Triclinic Ag2HgZrS2TeSe from first principles

Ag2HgZrS2TeSe was derived from Ag2HgSnS2Se2 (C2) by replacing 50% of the Se by Te in an ordered pattern, then replacing Sn by Zr.

Method
Our DFT code relaxed the cell in r2SCAN, with our DFT code's soft PAW datasets, plane waves to 500 eV, Gaussian smearing of 0.1 eV. A copy was also relaxed with the hybrid HSE06 (our DFT code) and PBEsol (our DFT code).

Computing times, on virtual CPUs of a shared AMD EPYC server
Method | k-points | One run
r2SCAN (our DFT code) | 7×7×7 | 2.6 min on 2 CPUs
PBEsol (our DFT code) | 7×7×7 | 4.2 min on 1 CPU
TASK (VASP) | 7×7×7 | not given
TPSSh (VASP) | 4×4×4 | not given
HSE06 (our DFT code) | 7×7×7 | 2.1 min on 12 CPUs
One run is the wall time to compute the 8-atom cell from scratch, at fixed geometry with those k-points, plus any analysis of its bands, orbitals and charges, which differs between methods.

Spin-orbit coupling is left out of the properties listed below, though the crystal holds Hg and Te. The formation energy's elemental references include the S8 molecule.

Structure
data_Ag2HgZrS2TeSe
_symmetry_space_group_name_H-M 'P1'
_symmetry_Int_Tables_number 1
_cell_length_a 6.005
_cell_length_b 6.034
_cell_length_c 7.383
_cell_angle_alpha 113.93
_cell_angle_beta 112.81
_cell_angle_gamma 90.99
loop_
_atom_site_label
_atom_site_fract_x
_atom_site_fract_y
_atom_site_fract_z
S1 0.6323 0.6514 0.7821
S2 0.3711 0.876 0.239
Te1 0.1324 0.1005 0.7255
Se1 0.8671 0.3744 0.2638
Ag1 0.6907 0.7377 0.4925
Ag2 0.2954 0.2745 0.4835
Zr1 0.5163 0.9889 0.0192
Hg1 0.9947 0.4823 0.9943

Properties
Property | r2SCAN | HSE06 | PBEsol
Band gap (eV) | 0.65 | 1.18 | 0.36
Formation energy (eV/atom) | −0.603 | −0.615 | −0.455
Volume per atom (Å³) | 27.56 | 27.87 | 26.45
Harmonic-mean hole mass (m_e) | 0.75 | 0.73 | n/a
Highest TO phonon at Γ (cm⁻¹) | 355 | n/a | 355

In r2SCAN the gap is indirect; the conduction edge is mainly Zr d and Hg s.

Stability
At 0 K, r2SCAN finds no imaginary vibration at the zone centre.